Crystal record: LuSc3Zn2In2 (I4mm)

This crystal was derived from Sc2ZnIn (P4/mmm) by replacing 25% of the Sc by Lu in an ordered pattern.

The geometry is from r2SCAN (500 eV cutoff) under symmetry constraints. Values from the hybrid HSE06, PBEsol and the machine-learned potential PET-OMAD-S follow a separate relaxation.

Computing times, on virtual CPUs of a shared AMD EPYC server
Method | k-points | One run
r2SCAN | 8×8×8 | 85 s on 1 CPU
PBEsol | 8×8×8 | 66 s on 1 CPU
r2SCAN+D3(BJ)-ATM | 8×8×8 | 62 s on 1 CPU
HSE12s | 7×7×7 | 54 s on 8 CPUs
HSE06 | 7×7×7 | 62 s on 8 CPUs
PET-OMAD-S | n/a | under 1 s on 1 CPU
One run is the wall time to compute the 8-atom cell from scratch, at fixed geometry with those k-points, plus any analysis of its bands, orbitals and charges, which differs between methods.

HSE06 tends to make a metal's bands too wide and its moments too large, so a GGA is often nearer to measurement. The density of states is a broadened average over interpolated bands, and can be 20% or more from the value at the Fermi level itself.

The crystal is tetragonal, I4mm (No. 107), with a = 4.877 Å, c = 14.051 Å. Its sites are Lu 2a (0, 0, 0.1142); Sc 2a (0, 0, 0.6151), 2a (0, 0, 0.3875), 2a (0, 0, 0.8837); Zn 4b (0, 1/2, 0.4965); In 4b (0, 1/2, 0.2532).

Property | r2SCAN | HSE06 | PBEsol | PET-OMAD-S
Formation energy (eV/atom) | −0.482 | −0.455 | −0.436 | −0.436
Volume per atom (Å³) | 20.88 | 21.19 | 20.29 | 20.40
Bulk modulus (GPa) | n/a | 72 | 77 | 72
Density of states within 0.4 eV of E_F (states/eV per atom) | 0.60 | 0.48 | 0.67 | n/a
Shear modulus (GPa) | n/a | 42 | 41 | 33
Debye temperature from elasticity (K) | n/a | 303 | 299 | 269

It has no band gap in r2SCAN, and the states at the Fermi level are mainly Sc d. It has none in HSE12s or HSE06 either.

At 0 K, r2SCAN finds no imaginary vibration at the zone centre. Its r2SCAN energy of mixing from Sc2ZnIn and Lu2ZnIn in the P4/mmm structure is +3 meV/atom.